Relaxed structures: YTaO4

The Y and Ta atoms of YTaO4 were arranged in different patterns on the sites that they share. All patterns used one cell of 24 atoms with 8 of these sites, and the atoms and the lattice relaxed.

YTaO4 (Imm2), relaxed in PBEsol:
{"group": "Imm2", "cell": {"a": 3.985, "b": 6.556, "c": 9.967}, "sites": [["O", "2a", 0, 0, 0.9027], ["O", "2b", 0, 0.5, 0.5628], ["O", "4d", 0, 0.2665, 0.2638], ["Ta", "2b", 0, 0.5, 0.3652], ["Y", "2a", 0, 0, 0.1417]]}

YTaO4 (Pmma), relaxed in PBEsol:
{"group": "Pmma", "cell": {"a": 6.679, "b": 3.955, "c": 9.945}, "sites": [["O", "2a", 0, 0, 0], ["O", "2d", 0, 0.5, 0.5], ["O", "2e", 0.25, 0, 0.7216], ["O", "2f", 0.25, 0.5, 0.8975], ["Ta", "2e", 0.25, 0, 0.9083], ["Y", "2f", 0.25, 0.5, 0.615]]}

YTaO4 (C2/c), relaxed in PBEsol:
{"group": "C2/c", "cell": {"a": 13.215, "b": 8.077, "c": 11.579, "beta": 122.4}, "sites": [["O", "4e", 0, 0.1139, 0.25], ["O", "4e", 0, 0.3651, 0.75], ["O", "8f", 0.0312, 0.3571, 0.0836], ["O", "8f", 0.0396, 0.1131, 0.5781], ["O", "8f", 0.2198, 0.1258, 0.2276], ["Ta", "8f", 0.0577, 0.1274, 0.1295], ["Y", "8f", 0.0836, 0.3788, 0.649]]}
